Relaxed structures: Ta2O5

In Ta2O5, one O atom in 20 (site 1 of 3) was replaced by N or P. All runs used one cell of 28 atoms, in which the atoms and the lattice relaxed.

Ta2O5 (Cmmm), relaxed in revTPSS (VASP):
{"group": "Cmmm", "cell": {"a": 3.872, "b": 13.065, "c": 3.882}, "sites": [["O", "2b", 0, 0.5, 0], ["O", "4i", 0, 0.1846, 0], ["O", "4j", 0, 0.3496, 0.5], ["Ta", "4i", 0, 0.3537, 0]]}

N substituting for O (site 1 of 3) in Ta2O5 (Cmmm), 1 in 20, spin-polarized, relaxed in LDA (VASP):
28
Lattice="0 -7.6817 0 2.1042 3.8409 6.4981 -7.6361 -3.8409 -0.1103" pbc="T T T"
O -4.782 -7.679 0.808
O -0.97 -7.677 0.775
O -4.782 -3.844 0.808
O -0.97 -3.846 0.775
O -6.656 -9.602 1.21
Ta -6.731 -7.682 1.264
Ta -2.896 -7.682 1.319
O -6.658 -5.761 1.261
O -2.829 -5.761 1.263
Ta -6.731 -3.84 1.264
Ta -2.896 -3.84 1.319
O -2.828 -1.92 1.28
O -2.844 -7.674 3.217
O -2.844 -3.849 3.217
O 0.733 -3.864 3.256
O 0.733 0.023 3.256
O 1.446 -1.92 5.01
N 1.507 1.92 4.952
Ta -2.681 -3.839 5.102
Ta 1.136 -3.825 5.127
O -2.541 -1.92 5.142
Ta -2.681 -0.002 5.102
Ta 1.136 -0.016 5.127
O -2.587 -5.761 5.159
O -4.553 -3.811 5.613
O -4.553 -0.03 5.613
O -0.744 -3.855 5.65
O -0.744 0.014 5.65

P substituting for O (site 1 of 3) in Ta2O5 (Cmmm), 1 in 20, relaxed in LDA (VASP):
28
Lattice="-0.0002 -7.8238 -0.0001 2.0379 3.9121 6.4463 -7.6801 -3.9121 -0.0179" pbc="T T T"
O -7.025 -5.862 0.581
O -4.843 -7.777 0.828
O -4.843 -3.948 0.828
O -0.988 -7.731 0.951
O -0.988 -3.994 0.951
O -2.916 -1.95 1.249
Ta -6.757 -7.903 1.274
Ta -2.912 -7.811 1.337
O -2.966 -5.862 1.294
Ta -2.912 -3.911 1.337
Ta -6.757 -3.823 1.274
O -6.677 -9.775 1.532
O -2.924 -7.833 3.217
O -2.924 -3.892 3.217
O 0.985 -3.624 3.168
O 0.985 -0.277 3.168
O -2.627 -5.863 5.091
Ta -2.8 -3.924 5.104
Ta 1.009 -3.718 5.055
O -2.865 -1.951 5.139
Ta 1.009 -0.182 5.056
Ta -2.8 0.02 5.105
O -4.681 -7.529 5.637
O -4.681 -4.196 5.637
O -0.855 -3.882 5.56
O 1.091 -1.95 5.608
O -0.855 -0.019 5.56
P 1.772 1.961 5.65
